Crystal record: Os4O5 (Cmcm)

Os4O5 was built from Fe4O5 (Cmcm) by replacing Fe by Os.

We optimised the atoms and lattice with plane-wave r2SCAN in our DFT code, keeping the symmetry. For comparison we relaxed it with the hybrid HSE06 (our DFT code) and PBEsol (our DFT code).

Computing times, on virtual CPUs of a shared AMD EPYC server
Method | k-points | One run
r2SCAN (our DFT code) | 13×13×3 | 1.9 min on 2 CPUs
r2SCAN (VASP) | 13×13×3 | not given
PBEsol (our DFT code) | 13×13×3 | 2.3 min on 1 CPU
OFR2 (VASP) | 13×13×3 | not given
r2SCAN+rVV10 (our DFT code) | 13×13×3 | 1.8 min on 6 CPUs
HSE06 (our DFT code) | 12×12×3 | 1.7 min on 16 CPUs
HSE12s (our DFT code) | 12×12×3 | 3.6 min on 16 CPUs
One run is the wall time to compute the 18-atom cell from scratch, at fixed geometry with those k-points, plus any analysis of its bands, orbitals and charges, which differs between methods.

An atom moved by 1.7 Å as the cell relaxed, so its bonds may not be those that it was built with. The cell's proportions changed by 58% as it relaxed. A machine-learned potential finds that this structure, once disturbed, distorts and gains at least 100 meV per atom. HSE06 tends to make a metal's bands too wide and its moments too large, so a GGA is often nearer to measurement. The density of states is a broadened average over interpolated bands, and can be 20% or more from the value at the Fermi level itself.

data_Os4O5
_symmetry_space_group_name_H-M 'Cmcm'
_symmetry_Int_Tables_number 63
_cell_length_a 3.63
_cell_length_b 7.893
_cell_length_c 15.299
_cell_angle_alpha 90
_cell_angle_beta 90
_cell_angle_gamma 90
loop_
_atom_site_label
_atom_site_fract_x
_atom_site_fract_y
_atom_site_fract_z
O1 0 0.0274 0.25
O2 0 0.6994 0.1346
O3 0 0.3885 0.0447
Os1 0 0 0
Os2 0 0.4249 0.25
Os3 0 0.2177 0.1358

At 0 K, PBEsol finds no imaginary vibration at the zone centre, though the machine-learned potential PET-OMat-S finds it unstable, with imaginary vibration at the zone centre (down to 37i cm⁻¹).

Method | Formation energy (eV/atom) | Volume per atom (Å³) | Bulk modulus (GPa) | Density of states within 0.4 eV of E_F (states/eV per atom)
r2SCAN | −0.207 | 12.18 | n/a | 0.56
HSE06 | 0.073 | 12.03 | n/a | 0.40
PBEsol | −0.140 | 11.97 | 205 | 0.60

It has no band gap in r2SCAN, and the states at the Fermi level are mainly Os d. It has none in HSE06 or HSE12s either.